Crystal record: SnGe6Se5Te2 (Imm2)

The starting structure is that of GeSe (Fm-3m), with 2/7 of the Se replaced by Te and 1/7 of the Ge replaced by Sn in one ordered arrangement.

The geometry is from r2SCAN (VASP, 500 eV cutoff) under symmetry constraints. Single-point runs followed with the hybrid HSE06 (VASP). Values from PBEsol (VASP) follow a separate relaxation.

Computing times, on virtual CPUs of a shared Intel Xeon server
Method | k-points | One run
r2SCAN (VASP) | 6×6×6 | 3.4 min on 16 CPUs
PBEsol (VASP) | 6×6×6 | 3.2 min on 8 CPUs
mBJ (VASP) | 6×6×6 | 46 min on 2 CPUs
MS-B86bl (VASP) | 6×6×6 | 3.4 min on 12 CPUs
HSE06 (VASP) | 4×4×4 | 71 min on 16 CPUs
G0W0@r2SCAN (VASP) | 4×4×4 | 1.7 h on 16 CPUs
One run is the wall time to compute the 14-atom cell from scratch, at fixed geometry with those k-points, plus any analysis of its bands, orbitals and charges, which differs between methods.

A machine-learned potential finds that this structure, once disturbed, distorts and gains at least 7 meV per atom. Spin-orbit coupling is left out of the properties listed below, though the crystal holds Te.

The crystal is orthorhombic (Imm2). Its primitive cell in POSCAR format:
SnGe6Se5Te2
1.0
-3.9945 0 0
0 5.8279 0
1.9973 -2.914 -15.3146
Ge Se Sn Te
6 5 1 2
Direct
0.0001 0.0001 0.0001
0.4367 0.4367 0.8734
0.8666 0.8666 0.7332
0.2897 0.2897 0.5794
0.7248 0.7248 0.4496
0.5779 0.5779 0.1559
0.2795 0.7795 0.559
0.7134 0.2134 0.4268
0.1332 0.6332 0.2664
0.9918 0.4918 0.9835
0.4214 0.9214 0.8428
0.1509 0.1509 0.3019
0.8521 0.3521 0.7042
0.5619 0.0619 0.1239

At 0 K, the machine-learned potential PET-OMat-S finds it unstable, with imaginary vibration at the zone centre (down to 77i cm⁻¹).

Property | Method and value
Band gap (eV) | r2SCAN gives 0.20, HSE06 gives 0.37, PBEsol gives 0.00
Formation energy (eV/atom) | r2SCAN gives −0.140, PBEsol gives −0.205
Volume per atom (Å³) | r2SCAN gives 25.47, PBEsol gives 23.93

The r2SCAN gap is so narrow that the bands may be crossed or inverted. GAM in the program VASP has no result, as it relaxes the crystal to another structure.